CuNi2Au3Ag3In6 (R3)

CuNi2Au3Ag3In6 was modelled from NiAuAgIn2 (P3m1; itself made from Ni2In3 by substitution) by replacing 33.3% of the Ni by Cu in an ordered pattern.

The geometry is from r2SCAN (VASP, 500 eV cutoff) under symmetry constraints. Values from PBEsol (VASP) and the machine-learned potential PET-OMat-S follow a separate relaxation.

Computing times, on virtual CPUs of a shared Intel Xeon server
Method | k-points | One run
r2SCAN (VASP) | 5×5×5 | not given
r2SCAN (GPAW) | 5×5×5 | 6.1 min on 8 CPUs
PBEsol (VASP) | 5×5×5 | not given
PET-OMat-S | n/a | under 1 s on 1 CPU
One run is the wall time to compute the 15-atom cell from scratch, at fixed geometry with those k-points, plus any analysis of its bands, orbitals and charges, which differs between methods.

The properties listed below are for a state with no moment on Ni. The density of states is a broadened average over interpolated bands, and can be 20% or more from the value at the Fermi level itself.

The crystal is trigonal (R3). Its primitive cell in fractional coordinates:
a, b, c = 7.116, 7.116, 7.116 Å; α, β, γ = 66.14°, 66.14°, 66.14°
Cu 0.289 0.289 0.289
Ni 0.6212 0.6212 0.6212
Ni 0.9491 0.9491 0.9491
Ag 0.3886 0.0612 0.7168
Ag 0.7168 0.3886 0.0612
Ag 0.0612 0.7168 0.3886
In 0.1166 0.1166 0.1166
In 0.4607 0.4607 0.4607
In 0.7853 0.7853 0.7853
In 0.5631 0.2201 0.8882
In 0.8882 0.5631 0.2201
In 0.2201 0.8882 0.5631
Au 0.9781 0.3139 0.6482
Au 0.3139 0.6482 0.9781
Au 0.6482 0.9781 0.3139

Method | Formation energy (eV/atom) | Volume per atom (Å³) | Bulk modulus (GPa) | Density of states within 0.4 eV of E_F (states/eV per atom)
r2SCAN | −0.080 | 19.24 | n/a | 0.39
PBEsol | −0.067 | 18.75 | n/a | 0.41
PET-OMat-S | −0.066 | 19.78 | 81 | n/a

It has no band gap in r2SCAN.

At 0 K, PET-OMat-S finds no imaginary vibration at the zone centre.